Cubic VAu7 from first principles

VAu7 was modelled from CrAu7 (Fm-3m; itself made from MoZn7 by substitution) by replacing Cr by V.

Method
PBEsol: plane-wave DFT, gave the structure
PET-OMat-S: machine-learned potential, relaxed for itself

Computing times, on virtual CPUs of a shared Intel Xeon (Granite Rapids) server
Method | k-points | One run
PBEsol | 8×8×8 | 2 min on 1 CPU
PET-OMat-S | n/a | under 1 s on 1 CPU
One run is the wall time to compute the 8-atom cell from scratch, at fixed geometry with those k-points, plus any analysis of its bands, orbitals and charges, which differs between methods.

The density of states is a broadened average over interpolated bands, and can be 20% or more from the value at the Fermi level itself. Bulk VAu7 was computed with parallel spins. At its relaxed geometry under PBEsol, the lower of two antiparallel starts ends about 100 meV per magnetic atom higher, and no other order was tried.

Properties
Property | PBEsol | PET-OMat-S
Formation energy (eV/atom) | 0.064 | 0.056
Spin moment per atom (μB) | 0.42 | n/a
Volume per atom (Å³) | 16.81 | 17.74
Bulk modulus (GPa) | n/a | 131
Density of states at E_F (states/eV per atom) | 0.72 | n/a

It has no band gap in PBEsol, and the states at the Fermi level are mainly V d and Au d.

Stability
At 0 K, PET-OMat-S finds no imaginary vibration in a supercell of 64 atoms. In PBEsol it is unstable against its elements.

Structure
The crystal is cubic (Fm-3m). Its primitive cell in extended XYZ format, in Å:
8
Lattice="0 4.0661 4.0661 4.0661 0 4.0661 4.0661 4.0661 0" pbc="T T T"
V 0 0 0
Au 2.033 2.033 0
Au 2.033 4.066 2.033
Au 4.066 2.033 2.033
Au 2.033 2.033 4.066
Au 2.033 0 2.033
Au 0 2.033 2.033
Au 4.066 4.066 4.066